Monoclinic Rb2LiNi3F12 from first principles

The starting structure is that of Cs2LiV3F12 (R-3m), with V replaced by Ni, and Cs replaced by Rb.

Method
VASP relaxed the atoms and the lattice in PBE+U, with PBE PAW potentials (Li_sv, F, Ni_pv, Rb_sv), a 520 eV cutoff, Gaussian smearing of 0.05 eV, U = 6.2 eV on Ni d and 4×4×4 k-points along the computed cell's own vectors. r2SCAN was run once at that geometry, with no U, from the same starting spins. The spins are collinear and spin–orbit coupling is left out, so no moment has an orbital part. An atom's moment is the part within a sphere round it, so the atoms' moments needn't add up to the cell's. In a test, such moments on V to Ni lay typically 0.2 to 0.4 μB from measured ordered moments. In a test, a search of spin orders like the one below ended with antiparallel spins for three in four known antiferromagnets, and with parallel ones for seven in eight ferromagnets.

Computing times, on virtual CPUs of a shared server
Method | k-points | Work | Runs | Total CPU time
PBE+U (VASP) | 4×4×4 | 1 cell of 18 atoms, relaxed | 12 | 8.7 h
r2SCAN (VASP) | 4×4×4 | 1 cell of 18 atoms, fixed geometry | 1 | 1.8 h
A total includes any relaxation, mostly from another method's geometry, and further runs for band edges, spin states, other properties or references, whose cells and meshes can differ.

The relaxed crystal lies within 0.1 Å of the higher symmetry R-3m. In a test of crystals so near a higher symmetry, about one in twenty had stopped over 1 meV per atom short of its minimum. The PBE+U formation energy is against the pure elements, each relaxed by the same method but with no U on Ni. It includes the fitted corrections of Wang et al. (2021) that the Materials Project uses: −0.462 eV for each F and −2.541 eV for each Ni. In a test on known compounds, such values lay typically 0.05 eV per atom from measured enthalpies, and over 0.18 in one case of ten. It doesn't show whether the crystal is stable against other compounds.

Structure
The crystal is monoclinic (C2/m). Its 18-atom cell in JSON:
{"lattice_angstrom": [[3.6219, 2.0824, 5.6207], [-3.6361, 2.0993, 5.6236], [0.0075, -4.1778, 5.6207]], "species": ["Li", "F", "F", "F", "F", "F", "F", "F", "F", "F", "F", "F", "F", "Ni", "Ni", "Ni", "Rb", "Rb"], "fractional": [[0.0, 0.0, 0.0], [0.9252, 0.3202, 0.3197], [0.3369, 0.9259, 0.925], [0.3197, 0.3202, 0.9252], [0.925, 0.9259, 0.3369], [0.926, 0.3363, 0.926], [0.3192, 0.9254, 0.3192], [0.0748, 0.6798, 0.6803], [0.6631, 0.0741, 0.075], [0.6803, 0.6798, 0.0748], [0.075, 0.0741, 0.6631], [0.074, 0.6637, 0.074], [0.6808, 0.0746, 0.6808], [0.5, 0.0, 0.0], [0.0, 0.0, 0.5], [0.0, 0.5, 0.0], [0.3729, 0.3738, 0.3729], [0.6271, 0.6262, 0.6271]]}

Spin moments in μB, in the same order of atoms:
PBE+U: 0.00 0.00 −0.06 0.00 −0.06 0.06 0.02 0.00 −0.06 0.00 −0.06 0.06 0.02 1.07 1.07 −1.03 0.00 0.00
r2SCAN: 0.00 0.00 −0.04 0.00 −0.04 0.04 0.06 0.00 −0.04 0.00 −0.04 0.04 0.06 0.92 0.92 −0.87 0.00 0.00

Results
Net spin moment of the 18-atom cell: PBE+U gives 1.00 μB, r2SCAN gives 1.00 μB
Formation energy: PBE+U gives −2.370 eV/atom
Volume: PBE+U gives 14.21 Å³ per atom

In PBE+U the state given has antiparallel spins that don't cancel, and a gap at the computed k-points. Its spins started with sizes of 1 μB on Ni. The crystal was first relaxed from a start with parallel spins, and one other pattern of signs was then tried at that geometry. That lay 4 meV per atom of Ni below the first state, so it was relaxed in its turn and is the one given. The first had parallel spins, with a net moment of 3.00 μB for this cell. So small a difference leaves the true order open. The same was done from high starting moments on Ni, which ended 5 meV per atom higher, with up to 2.3 μB on Ni. The relaxation kept the symmetry of the atoms and their starting spins. Any distortions of under 0.02 Å were then averaged out. The crystal started in the space group R-3m and ended in C2/m. That change may belong to this one state at 0 K, and need not be seen in a sample.